Relaxed structures: Al4As3Sb

In Al4As3Sb, one Sb atom in 4 was replaced by Se, Sn or Bi. All runs used one cell of 32 atoms, in which the atoms and the lattice relaxed.

Al4As3Sb (I-42m), relaxed in r2SCAN (VASP):
{"group": "I-42m", "cell": {"a": 5.808, "c": 11.576}, "sites": [["Al", "8i", 0.2371, 0.2371, 0.1297], ["As", "2a", 0, 0, 0], ["As", "4d", 0, 0.5, 0.25], ["Sb", "2b", 0, 0, 0.5]]}

Al4As3Sb (I-42m), relaxed in r2SCAN-L (VASP):
{"group": "I-42m", "cell": {"a": 5.801, "c": 11.565}, "sites": [["Al", "8i", 0.2375, 0.2375, 0.1297], ["As", "2a", 0, 0, 0], ["As", "4d", 0, 0.5, 0.25], ["Sb", "2b", 0, 0, 0.5]]}

Al4As3Sb (I-42m), relaxed in HSE06 (VASP):
{"group": "I-42m", "cell": {"a": 5.802, "c": 11.58}, "sites": [["Al", "8i", 0.2374, 0.2374, 0.1296], ["As", "2a", 0, 0, 0], ["As", "4d", 0, 0.5, 0.25], ["Sb", "2b", 0, 0, 0.5]]}

Se substituting for Sb in Al4As3Sb (I-42m), 1 in 4, relaxed in r2SCAN (VASP):
{"group": "I-4m2", "cell": {"a": 8.189, "c": 22.924}, "sites": [["Al", "8i", 0, 0.2342, 0.8138], ["Al", "8i", 0, 0.2416, 0.3172], ["Al", "8i", 0, 0.2609, 0.0634], ["Al", "8i", 0, 0.2634, 0.5654], ["As", "4e", 0, 0, 0.2532], ["As", "4f", 0, 0.5, 0.5005], ["As", "16j", 0.2459, 0.2469, 0.8762], ["Sb", "2b", 0, 0, 0.5], ["Sb", "2c", 0, 0.5, 0.25], ["Sb", "2d", 0, 0.5, 0.75], ["Se", "2a", 0, 0, 0]]}

Se substituting for Sb in Al4As3Sb (I-42m), 1 in 4, relaxed in PBEsol (VASP):
{"group": "I-4m2", "cell": {"a": 8.194, "c": 22.897}, "sites": [["Al", "8i", 0, 0.2338, 0.8135], ["Al", "8i", 0, 0.2423, 0.3175], ["Al", "8i", 0, 0.2604, 0.0632], ["Al", "8i", 0, 0.2633, 0.5655], ["As", "4e", 0, 0, 0.2537], ["As", "4f", 0, 0.5, 0.5006], ["As", "16j", 0.2455, 0.2468, 0.8762], ["Sb", "2b", 0, 0, 0.5], ["Sb", "2c", 0, 0.5, 0.25], ["Sb", "2d", 0, 0.5, 0.75], ["Se", "2a", 0, 0, 0]]}

Se substituting for Sb in Al4As3Sb (I-42m), 1 in 4, relaxed in r2SCAN-L (VASP):
{"group": "I-4m2", "cell": {"a": 8.18, "c": 22.915}, "sites": [["Al", "8i", 0, 0.2352, 0.8139], ["Al", "8i", 0, 0.2413, 0.3168], ["Al", "8i", 0, 0.2614, 0.0633], ["Al", "8i", 0, 0.2624, 0.5655], ["As", "4e", 0, 0, 0.2527], ["As", "4f", 0, 0.5, 0.5009], ["As", "16j", 0.2465, 0.247, 0.8761], ["Sb", "2b", 0, 0, 0.5], ["Sb", "2c", 0, 0.5, 0.25], ["Sb", "2d", 0, 0.5, 0.75], ["Se", "2a", 0, 0, 0]]}

Se substituting for Sb in Al4As3Sb (I-42m), 1 in 4, relaxed in HSE06 (VASP):
{"group": "I-4m2", "cell": {"a": 8.169, "c": 22.99}, "sites": [["Al", "8i", 0, 0.2342, 0.8138], ["Al", "8i", 0, 0.2415, 0.3173], ["Al", "8i", 0, 0.2606, 0.0637], ["Al", "8i", 0, 0.2628, 0.5654], ["As", "4e", 0, 0, 0.2531], ["As", "4f", 0, 0.5, 0.5006], ["As", "16j", 0.2459, 0.2472, 0.8762], ["Sb", "2b", 0, 0, 0.5], ["Sb", "2c", 0, 0.5, 0.25], ["Sb", "2d", 0, 0.5, 0.75], ["Se", "2a", 0, 0, 0]]}

Sn substituting for Sb in Al4As3Sb (I-42m), 1 in 4, spin-polarized, relaxed in r2SCAN (VASP):
{"group": "I-4m2", "cell": {"a": 8.177, "c": 23.409}, "sites": [["Al", "8i", 0, 0.2352, 0.3138], ["Al", "8i", 0, 0.2383, 0.8153], ["Al", "8i", 0, 0.2618, 0.0666], ["Al", "8i", 0, 0.2623, 0.5648], ["As", "4e", 0, 0, 0.2485], ["As", "4f", 0, 0.5, 0.5001], ["As", "16j", 0.2483, 0.2485, 0.6256], ["Sb", "2b", 0, 0, 0.5], ["Sb", "2c", 0, 0.5, 0.25], ["Sb", "2d", 0, 0.5, 0.75], ["Sn", "2a", 0, 0, 0]]}

Sn substituting for Sb in Al4As3Sb (I-42m), 1 in 4, spin-polarized, relaxed in PBEsol (VASP):
{"group": "I-4m2", "cell": {"a": 8.176, "c": 23.403}, "sites": [["Al", "8i", 0, 0.235, 0.3138], ["Al", "8i", 0, 0.2385, 0.8154], ["Al", "8i", 0, 0.2616, 0.0665], ["Al", "8i", 0, 0.2623, 0.5647], ["As", "4e", 0, 0, 0.2483], ["As", "4f", 0, 0.5, 0], ["As", "16j", 0.2483, 0.2483, 0.3745], ["Sb", "2b", 0, 0, 0.5], ["Sb", "2c", 0, 0.5, 0.25], ["Sb", "2d", 0, 0.5, 0.75], ["Sn", "2a", 0, 0, 0]]}

Bi substituting for Sb in Al4As3Sb (I-42m), 1 in 4, relaxed in r2SCAN (VASP):
{"group": "I-4m2", "cell": {"a": 8.228, "c": 23.185}, "sites": [["Al", "8i", 0, 0.2361, 0.3143], ["Al", "8i", 0, 0.2376, 0.8151], ["Al", "8i", 0, 0.2625, 0.5648], ["Al", "8i", 0, 0.2664, 0.066], ["As", "4e", 0, 0, 0.2493], ["As", "4f", 0, 0.5, 0.5001], ["As", "16j", 0.2491, 0.2491, 0.6254], ["Bi", "2a", 0, 0, 0], ["Sb", "2b", 0, 0, 0.5], ["Sb", "2c", 0, 0.5, 0.25], ["Sb", "2d", 0, 0.5, 0.75]]}

Bi substituting for Sb in Al4As3Sb (I-42m), 1 in 4, relaxed in PBEsol (VASP):
{"group": "I-4m2", "cell": {"a": 8.232, "c": 23.164}, "sites": [["Al", "8i", 0, 0.236, 0.3142], ["Al", "8i", 0, 0.2377, 0.8151], ["Al", "8i", 0, 0.2624, 0.5648], ["Al", "8i", 0, 0.2666, 0.0661], ["As", "4e", 0, 0, 0.2491], ["As", "4f", 0, 0.5, 0.5001], ["As", "16j", 0.249, 0.249, 0.6254], ["Bi", "2a", 0, 0, 0], ["Sb", "2b", 0, 0, 0.5], ["Sb", "2c", 0, 0.5, 0.25], ["Sb", "2d", 0, 0.5, 0.75]]}

Bi substituting for Sb in Al4As3Sb (I-42m), 1 in 4, relaxed in r2SCAN-L (VASP):
{"group": "I-4m2", "cell": {"a": 8.22, "c": 23.164}, "sites": [["Al", "8i", 0, 0.236, 0.3138], ["Al", "8i", 0, 0.2383, 0.8153], ["Al", "8i", 0, 0.2616, 0.565], ["Al", "8i", 0, 0.2673, 0.066], ["As", "4e", 0, 0, 0.2488], ["As", "4f", 0, 0.5, 0.5004], ["As", "16j", 0.2485, 0.249, 0.3746], ["Bi", "2a", 0, 0, 0], ["Sb", "2b", 0, 0, 0.5], ["Sb", "2c", 0, 0.5, 0.25], ["Sb", "2d", 0, 0.5, 0.75]]}

Bi substituting for Sb in Al4As3Sb (I-42m), 1 in 4, relaxed in HSE06 (VASP):
{"group": "I-4m2", "cell": {"a": 8.219, "c": 23.193}, "sites": [["Al", "8i", 0, 0.2363, 0.3142], ["Al", "8i", 0, 0.2379, 0.815], ["Al", "8i", 0, 0.2622, 0.5648], ["Al", "8i", 0, 0.2663, 0.066], ["As", "4e", 0, 0, 0.2492], ["As", "4f", 0, 0.5, 0.5001], ["As", "16j", 0.249, 0.2491, 0.6254], ["Bi", "2a", 0, 0, 0], ["Sb", "2b", 0, 0, 0.5], ["Sb", "2c", 0, 0.5, 0.25], ["Sb", "2d", 0, 0.5, 0.75]]}
